Relaxed structures: Mg2Ga

In Mg2Ga, one Ga atom in 18 (site 1 of 2) was replaced by Cd or In. All runs used one cell of 54 atoms, in which the atoms and the lattice relaxed.

Mg2Ga (P31c), relaxed in PBEsol (our DFT code):
{"group": "P31c", "cell": {"a": 7.753, "c": 6.791}, "sites": [["Ga", "2a", 0, 0, 0.2501], ["Ga", "2b", "1/3", "2/3", 0.5345], ["Ga", "2b", "1/3", "2/3", 0.9648], ["Mg", "6c", 0, 0.2791, 0.5001], ["Mg", "6c", 0.0226, 0.6284, 0.2501]]}

Mg2Ga (P31c), relaxed in r2SCAN (our DFT code):
{"group": "P31c", "cell": {"a": 7.742, "c": 6.825}, "sites": [["Ga", "2a", 0, 0, 0.25], ["Ga", "2b", "1/3", "2/3", 0.5352], ["Ga", "2b", "1/3", "2/3", 0.9642], ["Mg", "6c", 0, 0.2777, 0.0001], ["Mg", "6c", 0.023, 0.6275, 0.2501]]}

Mg2Ga (P31c), relaxed in OFR2 (VASP):
{"group": "P31c", "cell": {"a": 7.683, "c": 6.751}, "sites": [["Ga", "2a", 0, 0, 0.25], ["Ga", "2b", "1/3", "2/3", 0.0355], ["Ga", "2b", "1/3", "2/3", 0.4659], ["Mg", "6c", 0, 0.721, 0.4997], ["Mg", "6c", 0.0226, 0.3943, 0.7498]]}

Mg2Ga (P31c), relaxed in HSE06 (our DFT code):
{"group": "P31c", "cell": {"a": 7.795, "c": 6.851}, "sites": [["Ga", "2a", 0, 0, 0.2499], ["Ga", "2b", "1/3", "2/3", 0.0343], ["Ga", "2b", "1/3", "2/3", 0.4663], ["Mg", "6c", 0, 0.7207, 0.4999], ["Mg", "6c", 0.0217, 0.3924, 0.7499]]}

Cd substituting for Ga (site 1 of 2) in Mg2Ga (P31c), 1 in 18, relaxed in PBEsol (our DFT code):
{"group": "R3", "cell": {"a": 13.488, "c": 20.317}, "sites": [["Cd", "3a", 0, 0, 0.9166], ["Ga", "3a", 0, 0, 0.0815], ["Ga", "3a", 0, 0, 0.2496], ["Ga", "3a", 0, 0, 0.4171], ["Ga", "3a", 0, 0, 0.5834], ["Ga", "3a", 0, 0, 0.7522], ["Ga", "9b", 0.0001, 0.3343, 0.9885], ["Ga", "9b", 0.0004, 0.6653, 0.0114], ["Ga", "9b", 0.0006, 0.3345, 0.8446], ["Ga", "9b", 0.0016, 0.6682, 0.155], ["Mg", "9b", 0.0759, 0.5496, 0.5832], ["Mg", "9b", 0.0779, 0.5278, 0.7495], ["Mg", "9b", 0.0786, 0.5501, 0.9166], ["Mg", "9b", 0.0792, 0.5291, 0.4176], ["Mg", "9b", 0.0795, 0.5289, 0.083], ["Mg", "9b", 0.0804, 0.551, 0.2503], ["Mg", "9b", 0.1855, 0.0929, 0.1661], ["Mg", "9b", 0.1857, 0.0926, 0.6672], ["Mg", "9b", 0.1858, 0.0929, 0.3331], ["Mg", "9b", 0.1866, 0.0931, 0.5002], ["Mg", "9b", 0.1915, 0.0963, 0.0008], ["Mg", "9b", 0.1919, 0.0962, 0.8328]]}

Cd substituting for Ga (site 1 of 2) in Mg2Ga (P31c), 1 in 18, relaxed in r2SCAN (our DFT code):
{"group": "R3", "cell": {"a": 13.435, "c": 20.542}, "sites": [["Cd", "3a", 0, 0, 0.9167], ["Ga", "3a", 0, 0, 0.0804], ["Ga", "3a", 0, 0, 0.25], ["Ga", "3a", 0, 0, 0.4171], ["Ga", "3a", 0, 0, 0.5834], ["Ga", "3a", 0, 0, 0.7525], ["Ga", "9b", 0.0002, 0.3347, 0.9876], ["Ga", "9b", 0.0003, 0.6652, 0.0123], ["Ga", "9b", 0.0007, 0.3325, 0.1787], ["Ga", "9b", 0.0018, 0.6685, 0.1542], ["Mg", "9b", 0.074, 0.5495, 0.5831], ["Mg", "9b", 0.0767, 0.5261, 0.7492], ["Mg", "9b", 0.0773, 0.5505, 0.9167], ["Mg", "9b", 0.0778, 0.5275, 0.4179], ["Mg", "9b", 0.0781, 0.5272, 0.0831], ["Mg", "9b", 0.0793, 0.5511, 0.2503], ["Mg", "9b", 0.183, 0.0917, 0.1658], ["Mg", "9b", 0.1837, 0.0917, 0.6675], ["Mg", "9b", 0.1841, 0.092, 0.3333], ["Mg", "9b", 0.1849, 0.0923, 0.5001], ["Mg", "9b", 0.1906, 0.0956, 0.8328], ["Mg", "9b", 0.1906, 0.0959, 0.0006]]}

Cd substituting for Ga (site 1 of 2) in Mg2Ga (P31c), 1 in 18, relaxed in HSE06 (our DFT code):
{"group": "R3", "cell": {"a": 13.597, "c": 20.382}, "sites": [["Cd", "3a", 0, 0, 0.9166], ["Ga", "3a", 0, 0, 0.0818], ["Ga", "3a", 0, 0, 0.2495], ["Ga", "3a", 0, 0, 0.4171], ["Ga", "3a", 0, 0, 0.5833], ["Ga", "3a", 0, 0, 0.752], ["Ga", "9b", 0.0001, 0.3342, 0.989], ["Ga", "9b", 0.0005, 0.6653, 0.0113], ["Ga", "9b", 0.0005, 0.3327, 0.1774], ["Ga", "9b", 0.0017, 0.6682, 0.1552], ["Mg", "9b", 0.0768, 0.5497, 0.5832], ["Mg", "9b", 0.0794, 0.5291, 0.7494], ["Mg", "9b", 0.0798, 0.5503, 0.9166], ["Mg", "9b", 0.0805, 0.5304, 0.4177], ["Mg", "9b", 0.0806, 0.53, 0.083], ["Mg", "9b", 0.0813, 0.551, 0.2502], ["Mg", "9b", 0.1866, 0.0931, 0.6672], ["Mg", "9b", 0.1866, 0.0935, 0.1661], ["Mg", "9b", 0.1867, 0.0933, 0.3332], ["Mg", "9b", 0.1877, 0.0935, 0.5], ["Mg", "9b", 0.1924, 0.0967, 0.0009], ["Mg", "9b", 0.1927, 0.0966, 0.8328]]}

In substituting for Ga (site 1 of 2) in Mg2Ga (P31c), 1 in 18, relaxed in PBEsol (VASP) (doubtful):
{"group": "R3", "cell": {"a": 13.473, "c": 20.363}, "sites": [["Ga", "3a", 0, 0, 0.0802], ["Ga", "3a", 0, 0, 0.25], ["Ga", "3a", 0, 0, 0.4171], ["Ga", "3a", 0, 0, 0.583], ["Ga", "3a", 0, 0, 0.7532], ["Ga", "9b", 0.0002, 0.3347, 0.9887], ["Ga", "9b", 0.0003, 0.6648, 0.8219], ["Ga", "9b", 0.0005, 0.6648, 0.0112], ["Ga", "9b", 0.0007, 0.3349, 0.8444], ["In", "3a", 0, 0, 0.9169], ["Mg", "9b", 0.0739, 0.5491, 0.5832], ["Mg", "9b", 0.0776, 0.5278, 0.7493], ["Mg", "9b", 0.0783, 0.55, 0.9166], ["Mg", "9b", 0.0798, 0.5296, 0.4183], ["Mg", "9b", 0.0801, 0.5293, 0.0825], ["Mg", "9b", 0.0808, 0.5511, 0.2502], ["Mg", "9b", 0.1841, 0.0921, 0.1658], ["Mg", "9b", 0.1848, 0.092, 0.6674], ["Mg", "9b", 0.1853, 0.0927, 0.3332], ["Mg", "9b", 0.1865, 0.0929, 0.5], ["Mg", "9b", 0.1944, 0.0979, 0.0021], ["Mg", "9b", 0.1944, 0.0978, 0.8318]]}

In substituting for Ga (site 1 of 2) in Mg2Ga (P31c), 1 in 18, relaxed in r2SCAN (our DFT code):
{"group": "R3", "cell": {"a": 13.462, "c": 20.507}, "sites": [["Ga", "3a", 0, 0, 0.0802], ["Ga", "3a", 0, 0, 0.2499], ["Ga", "3a", 0, 0, 0.417], ["Ga", "3a", 0, 0, 0.5831], ["Ga", "3a", 0, 0, 0.7531], ["Ga", "9b", 0.0002, 0.6647, 0.8214], ["Ga", "9b", 0.0003, 0.3347, 0.9882], ["Ga", "9b", 0.0004, 0.6648, 0.0118], ["Ga", "9b", 0.0006, 0.3348, 0.8449], ["In", "3a", 0, 0, 0.9169], ["Mg", "9b", 0.0731, 0.5492, 0.5833], ["Mg", "9b", 0.0766, 0.5268, 0.7493], ["Mg", "9b", 0.0774, 0.55, 0.9166], ["Mg", "9b", 0.079, 0.5287, 0.4183], ["Mg", "9b", 0.0793, 0.5283, 0.0825], ["Mg", "9b", 0.08, 0.5511, 0.2503], ["Mg", "9b", 0.1831, 0.0916, 0.1657], ["Mg", "9b", 0.1839, 0.0916, 0.6675], ["Mg", "9b", 0.1842, 0.0922, 0.3332], ["Mg", "9b", 0.1852, 0.0923, 0.5], ["Mg", "9b", 0.1935, 0.0975, 0.0022], ["Mg", "9b", 0.1935, 0.0974, 0.8317]]}
